Crystal record: Co2Sn2Ge (P-3m1)

This crystal was built from Co2Al2Ge (P-3m1) by replacing Al by Sn.

r2SCAN: meta-GGA DFT (our DFT code), gave the structure
HSE06: hybrid DFT (our DFT code), relaxed for itself
PBEsol: plane-wave DFT (our DFT code), relaxed for itself

Computing times, on virtual CPUs of a shared AMD EPYC server
Method | k-points | One run
r2SCAN (our DFT code) | 12×12×8 | 52 s on 1 CPU
r2SCAN (VASP) | 12×12×8 | not given
PBEsol (our DFT code) | 12×12×8 | 34 s on 1 CPU
TPSS (VASP) | 12×12×8 | not given
rMS-RPBEl (VASP) | 12×12×8 | not given
HSE06 (our DFT code) | 10×10×7 | 32 s on 6 CPUs
RPA@r2SCAN (VASP) | n/a | not given
One run is the wall time to compute the 5-atom cell from scratch, at fixed geometry with those k-points, plus any analysis of its bands, orbitals and charges, which differs between methods. The RPA's time for a cell covers about twenty starts of its program, on the primitive cell and several k-meshes, which count as one run.

The properties listed below are for a state with no moment on Co. HSE06 tends to make a metal's bands too wide and its moments too large, so a GGA is often nearer to measurement. The density of states is a broadened average over interpolated bands, and can be 20% or more from the value at the Fermi level itself.

The crystal is trigonal (P-3m1). Its primitive cell in extended XYZ format, in Å:
5
Lattice="4.1607 0 0 -2.0804 3.6033 0 0 0 5.3849" pbc="T T T"
Sn 0 2.402 3.538
Sn 2.08 1.201 1.846
Co 0 2.402 0.791
Co 2.08 1.201 4.594
Ge 0 0 0

Formation energy (eV/atom): r2SCAN gives 0.151, HSE06 gives 0.249, PBEsol gives −0.079
Volume per atom (Å³): r2SCAN gives 16.15, HSE06 gives 15.82, PBEsol gives 16.00
Bulk modulus (GPa): PBEsol gives 128
Density of states at E_F (states/eV per atom): r2SCAN gives 0.55, HSE06 gives 0.34, PBEsol gives 0.60
Highest phonon at Γ (cm⁻¹): r2SCAN gives 204, HSE06 gives 197, PBEsol gives 208

It has no band gap in r2SCAN, and the states at the Fermi level are mainly Co d. It has none in HSE06 either. Local-orbital PBEsol in the program CP2K has no result, as it relaxes the crystal to another structure.

At 0 K, r2SCAN finds no imaginary vibration at the zone centre, though HSE06 finds it unstable against strain. In r2SCAN it is unstable against its elements. The RPA's numerical error is about 5 meV per atom in a crystal with a clear gap and 15 in one without, or at times three times that, so it doesn't resolve smaller differences. Its formation energies count from magnetic elements whose own energies can be 0.1 to 0.2 eV per atom off. In RPA@r2SCAN (VASP), at the r2SCAN geometry, this crystal's formation energy from the elements is 0.030 eV/atom.